MnPt2O6 (P-31m)

MnPt2O6 was built from MnPd2O6 (P-31m) by replacing Pd by Pt.

The geometry is from r2SCAN+rVV10 (VASP, 520 eV cutoff) under symmetry constraints. Single-point runs followed with the hybrid HSE06 (Quantum ESPRESSO) and PBEsol+SOC (VASP). Values from rev-vdW-DF2 (VASP) follow a separate relaxation.

Computing times, on virtual CPUs of a shared Intel Xeon server
Method | k-points | One run
r2SCAN+rVV10 (VASP) | 6×6×6 | not given
rev-vdW-DF2 (VASP) | 6×6×6 | not given
PBEsol+SOC (VASP) | 6×6×6 | not given
TASK (VASP) | 6×6×6 | not given
B3PW91 (VASP) | 3×3×3 | not given
HSE06 (Quantum ESPRESSO) | 3×3×3 | 19 min on 16 CPUs
PBEsol+DMFT (w2dynamics) | 10×10×10 | not given
One run is the wall time to compute the 9-atom cell from scratch, at fixed geometry with those k-points, plus any analysis of its bands, orbitals and charges, which differs between methods. DMFT's k-points and times are for primitive cells, which can have fewer atoms, and one run covers its bands and all the iterations of its loop.

The HSE06 k-mesh misses a band edge, which was reached by a step of 0.12 eV along the r2SCAN+rVV10 bands. The formation energy's elemental references include antiferromagnetic fcc Mn. The spins were started parallel, and another order may lie lower.

{"space_group": "P-31m (No. 162)", "abc_angstrom": [5.274, 5.274, 4.178], "angles": [90, 90, 120], "sites": [["O", "6k", 0, 0.3212, 0.2252], ["Mn", "1a", 0, 0, 0], ["Pt", "2c", 0.3333, 0.6667, 0]]}

Mn has 6 O at 1.94 Å; Pt has 6 O at 2.02 Å.

Property | Method and value
Band gap (eV) | r2SCAN+rVV10 gives 1.27, HSE06 gives 2.30, rev-vdW-DF2 gives 0.98, PBEsol+SOC gives 0.97
Formation energy (eV/atom) | r2SCAN+rVV10 gives −1.049, rev-vdW-DF2 gives −0.966
Spin moment per atom (μB) | r2SCAN+rVV10 gives 0.33, HSE06 gives 0.33, rev-vdW-DF2 gives 0.33, PBEsol+SOC gives 0.33
Volume per atom (Å³) | r2SCAN+rVV10 gives 11.18, rev-vdW-DF2 gives 11.46
Bulk modulus (GPa) | r2SCAN+rVV10 gives 88, rev-vdW-DF2 gives 75
Harmonic-mean electron mass (m_e) | r2SCAN+rVV10 gives 1.074

In r2SCAN+rVV10 the valence edge is mainly Pt d and O p; the conduction edge is mainly Mn d and O p. Dynamical mean-field theory (PBEsol+DMFT in w2dynamics; U = 6.8 eV and J = 0.76 eV on Mn d; a static U of 8 eV on O p) describes the paramagnet at 600 K. Such results depend on U and J, and a gap is typically 0.6 eV off. The paramagnet is an insulator, whose states are 7% Mn d just below the gap and 55% just above. It has a gap of about 1.5 eV and unscreened d moments of up to 3.0 μB.